Relaxed structures: CuNb2O6

The outermost plane of O on both faces of a (100) film of CuNb2O6 was replaced by S or Se. The film has 27 atoms in its cell. They relaxed, at the in-plane lattice that an earlier step gave it.

A (100) film of CuNb2O6, about 11 Å thick (on the ordered crystal's own axes), spin-polarized, not the ground state, relaxed in PBEsol:
27
Lattice="6.4258 0 0 -1.97 4.7507 0 0 0 22.583" pbc="T T F"
O 1.579 3.535 6.556
O 5.918 0.267 6.717
Nb 4.217 0.457 7.247
O 3.854 2.323 7.45
O 1.921 0.584 7.626
Cu -1.273 3.798 7.572
Nb 1.683 2.372 8.101
O -0.074 2.609 8.47
O 2.339 4.363 8.913
O 2.299 2.164 10.065
O 4.61 3.824 10.506
Nb 2.871 4.084 10.847
O 4.545 1.126 11.299
Cu -0.607 2.606 11.291
O 0.667 4.086 11.284
Nb 2.341 1.129 11.736
O 0.602 1.389 12.077
O 2.913 3.049 12.518
O 2.873 0.85 13.67
O 5.286 2.604 14.113
Nb 3.529 2.84 14.482
Cu 0.059 1.415 15.011
O 3.291 4.629 14.956
O 1.358 2.89 15.132
Nb 2.965 0.005 15.336
O 1.264 0.195 15.866
O 3.633 1.678 16.027

A (100) film of CuNb2O6, about 11 Å thick (on the ordered crystal's own axes), spin-polarized, not the ground state, relaxed in r2SCAN:
27
Lattice="6.4258 0 0 -1.97 4.7507 0 0 0 22.583" pbc="T T F"
O 1.51 3.489 6.563
O 5.875 0.226 6.671
Nb 4.185 0.418 7.22
O 3.816 2.277 7.427
Cu -1.317 3.753 7.578
O 1.869 0.545 7.656
Nb 1.626 2.33 8.116
O -0.123 2.545 8.511
O 2.316 4.337 8.896
O 2.278 2.15 10.078
O 4.615 3.839 10.458
Nb 2.884 4.088 10.829
O 4.55 1.124 11.282
Cu -0.607 2.606 11.291
O 0.662 4.089 11.301
Nb 2.328 1.125 11.754
O 0.597 1.374 12.125
O 2.934 3.062 12.505
O 2.896 0.876 13.687
O -1.091 2.668 14.072
Nb 3.586 2.883 14.467
O 3.343 4.668 14.927
Cu 0.103 1.46 15.005
O 1.396 2.936 15.156
Nb 2.997 0.044 15.363
O 1.307 0.236 15.912
O 3.702 1.724 16.02

A (100) film of CuNb2O6, about 11 Å thick (on the ordered crystal's own axes), with S for the outermost O, spin-polarized, relaxed in PBEsol:
27
Lattice="6.4258 0 0 -1.97 4.7507 0 0 0 22.4702" pbc="T T F"
S 5.976 0.111 5.878
S 0.924 3.364 5.925
Cu -1.165 3.215 6.88
Nb 4.029 0.382 7.081
O 3.628 2.199 7.181
O 1.958 0.441 7.843
Nb 1.582 2.168 8.196
O -0.206 2.205 8.391
O 2.377 4.204 8.69
O 2.245 2.144 10.069
O 4.6 3.824 10.444
Nb 2.857 4.089 10.664
O 4.53 1.113 11.186
Cu -0.607 2.606 11.235
O 0.682 4.099 11.284
Nb 2.355 1.124 11.806
O 0.612 1.389 12.026
O 2.967 3.069 12.401
O 2.835 1.009 13.781
O -1.008 3.008 14.08
Nb 3.63 3.045 14.274
O 5.224 0.022 14.628
O 1.584 3.014 15.289
Nb 3.153 0.08 15.389
Cu -0.049 1.998 15.591
S 4.288 1.849 16.545
S 1.206 0.351 16.593

A (100) film of CuNb2O6, about 11 Å thick (on the ordered crystal's own axes), with S for the outermost O, spin-polarized, relaxed in r2SCAN (doubtful):
27
Lattice="6.4258 0 0 -1.97 4.7507 0 0 0 22.4702" pbc="T T F"
S 5.943 0.093 5.829
S 0.9 3.321 5.93
Nb 4.028 0.333 7.049
Cu -1.192 3.301 7.026
O 3.594 2.131 7.218
O 1.87 0.381 7.903
Nb 1.547 2.114 8.208
O -0.24 2.214 8.44
O 2.368 4.181 8.677
O 2.234 2.136 10.086
O 4.609 3.83 10.417
Nb 2.868 4.09 10.644
O 4.539 1.111 11.176
Cu -0.607 2.606 11.235
O 0.673 4.102 11.294
Nb 2.344 1.123 11.826
O 0.603 1.382 12.053
O 2.978 3.077 12.385
O 2.844 1.032 13.793
O -0.973 2.999 14.03
Nb 3.665 3.099 14.262
O 5.312 0.081 14.567
O 1.618 3.082 15.252
Nb 3.154 0.129 15.421
Cu -0.021 1.912 15.445
S 4.312 1.891 16.541
S 1.239 0.369 16.641

A (100) film of CuNb2O6, about 11 Å thick (on the ordered crystal's own axes), with Se for the outermost O, spin-polarized, relaxed in PBEsol:
27
Lattice="6.4258 0 0 -1.97 4.7507 0 0 0 22.4702" pbc="T T F"
Se 5.803 0.85 5.395
Se 0.974 3.007 5.641
Cu -0.738 4.44 6.109
O 2.464 0.776 7.419
O 3.895 2.746 7.577
Nb 4.761 1.157 7.651
Nb 1.843 2.336 8.074
O -0.023 1.736 8.372
O 2.303 4.351 8.756
O 2.255 2.154 10.015
O 4.59 3.822 10.436
Nb 2.852 4.088 10.699
O 4.525 1.124 11.171
Cu -0.607 2.606 11.235
O 0.688 4.089 11.299
Nb 2.36 1.125 11.771
O 0.622 1.391 12.034
O 2.957 3.059 12.456
O 2.909 0.861 13.714
O -1.19 3.476 14.098
Nb 3.369 2.877 14.396
Nb 0.451 4.056 14.819
O 1.317 2.467 14.893
O 2.748 4.437 15.051
Cu 5.95 0.773 16.362
Se 4.238 2.206 16.829
Se -0.591 4.363 17.075

A (100) film of CuNb2O6, about 11 Å thick (on the ordered crystal's own axes), with Se for the outermost O, spin-polarized, relaxed in r2SCAN:
27
Lattice="6.4258 0 0 -1.97 4.7507 0 0 0 22.4702" pbc="T T F"
Se 5.621 0.619 5.389
Se 1.086 3.065 5.631
Cu -0.745 4.423 6.025
O 2.377 0.716 7.485
O 3.854 2.689 7.602
Nb 4.77 1.127 7.654
Nb 1.809 2.307 8.04
O -0.063 1.737 8.434
O 2.309 4.357 8.777
O 2.245 2.168 10.027
O 4.611 3.822 10.415
Nb 2.876 4.084 10.709
O 4.538 1.123 11.173
Cu -0.607 2.606 11.235
O 0.674 4.09 11.297
Nb 2.336 1.129 11.761
O 0.601 1.39 12.055
O 2.967 3.045 12.443
O 2.904 0.856 13.693
O -1.151 3.475 14.036
Nb 3.403 2.906 14.43
Nb 0.442 4.085 14.817
O 1.358 2.524 14.869
O 2.835 4.497 14.985
Cu 5.957 0.79 16.445
Se 4.126 2.147 16.839
Se -0.409 4.594 17.082
